Relaxed structures: TiNbCo4

Biaxial strain was applied to TiNbCo4 in the (111) plane. Positive strain is tensile. The atoms and the rest of the lattice relaxed, so that the only stress is the imposed one.

TiNbCo4 (F-43m), +1.2% biaxial strain in the (111) plane, spin-polarized, relaxed in PBEsol (GPAW):
{"group": "R3m", "cell": {"a": 4.729, "c": 11.359}, "sites": [["Co", "3a", 0, 0, 0.3757], ["Co", "9b", 0.1676, 0.3351, 0.2083], ["Nb", "3a", 0, 0, 0.0002], ["Ti", "3a", 0, 0, 0.7492]]}

TiNbCo4 (F-43m), +2.4% biaxial strain in the (111) plane, spin-polarized, relaxed in PBEsol (GPAW):
{"group": "R3m", "cell": {"a": 4.785, "c": 11.272}, "sites": [["Co", "3a", 0, 0, 0.3758], ["Co", "9b", 0.1676, 0.3351, 0.2084], ["Nb", "3a", 0, 0, 0.0005], ["Ti", "3a", 0, 0, 0.7483]]}

TiNbCo4 (F-43m), +3.6% biaxial strain in the (111) plane, spin-polarized, relaxed in PBEsol (GPAW):
{"group": "R3m", "cell": {"a": 4.841, "c": 11.18}, "sites": [["Co", "3a", 0, 0, 0.3759], ["Co", "9b", 0.1675, 0.3351, 0.2086], ["Nb", "3a", 0, 0, 0.001], ["Ti", "3a", 0, 0, 0.7473]]}

TiNbCo4 (F-43m), +3.6% biaxial strain in the (111) plane, other dimensions held, spin-polarized, relaxed in PBEsol (GPAW):
{"group": "R3m", "cell": {"a": 4.841, "c": 11.446}, "sites": [["Co", "3a", 0, 0, 0.3758], ["Co", "9b", 0.1675, 0.3351, 0.2084], ["Nb", "3a", 0, 0, 0.0009], ["Ti", "3a", 0, 0, 0.748]]}
